Relaxed structures: WGeSi

Films of WGeSi with (100) faces were cut to different thicknesses. Each has the bulk's composition, and bare surfaces. Indices refer to the conventional cell of the ordered crystal (Cmcm). On the tetragonal axes of the simpler crystal in which Si and Ge aren't told apart, (100) is of the type {110}. The in-plane lattice was held at the bulk's, and all atoms relaxed.

The (100) surface of WGeSi (Cmcm), 4.6 Å film, relaxed in PBEsol (GPAW):
12
Lattice="8.0102 0 0 0 4.6035 0 0 0 15.3055" pbc="T T F"
Ge 7.257 1.151 6.197
Ge 0.753 3.453 6.197
Si 4.617 1.151 6.512
Si 3.393 3.453 6.512
W 2.06 1.151 6.738
W 5.951 3.453 6.738
W 6.065 1.151 8.568
W 1.946 3.453 8.568
Si 0.612 1.151 8.793
Si 7.398 3.453 8.793
Ge 3.252 1.151 9.108
Ge 4.758 3.453 9.108

The (100) surface of WGeSi (Cmcm), 6.9 Å film, relaxed in PBEsol (GPAW):
18
Lattice="8.0102 0 0 0 4.6035 0 0 0 17.611" pbc="T T F"
Ge 7.236 1.151 6.307
Ge 0.774 3.453 6.307
Si 4.691 1.151 6.507
Si 3.319 3.453 6.507
W 2.039 1.151 6.675
W 5.971 3.453 6.675
Si 0.663 1.151 8.805
Ge 3.344 1.151 8.805
W 6.051 1.151 8.805
W 1.96 3.453 8.805
Ge 4.666 3.453 8.805
Si 7.348 3.453 8.805
W 2.039 1.151 10.936
W 5.971 3.453 10.936
Si 4.691 1.151 11.104
Si 3.319 3.453 11.104
Ge 7.236 1.151 11.304
Ge 0.774 3.453 11.304

The (100) surface of WGeSi (Cmcm), 9.2 Å film, relaxed in PBEsol (GPAW):
24
Lattice="8.0102 0 0 0 4.6035 0 0 0 19.9165" pbc="T T F"
Ge 7.198 1.151 6.277
Ge 0.812 3.453 6.277
Si 4.671 1.151 6.525
Si 3.339 3.453 6.525
W 2.067 1.151 6.643
W 5.943 3.453 6.643
Si 0.668 1.151 8.731
Si 7.342 3.453 8.731
Ge 3.336 1.151 8.84
W 6.04 1.151 8.824
W 1.97 3.453 8.824
Ge 4.674 3.453 8.84
W 2.035 1.151 11.092
Ge 7.341 1.151 11.076
Ge 0.669 3.453 11.076
W 5.975 3.453 11.092
Si 4.673 1.151 11.186
Si 3.337 3.453 11.186
W 6.072 1.151 13.273
W 1.938 3.453 13.273
Si 0.666 1.151 13.391
Si 7.344 3.453 13.391
Ge 3.193 1.151 13.64
Ge 4.817 3.453 13.64
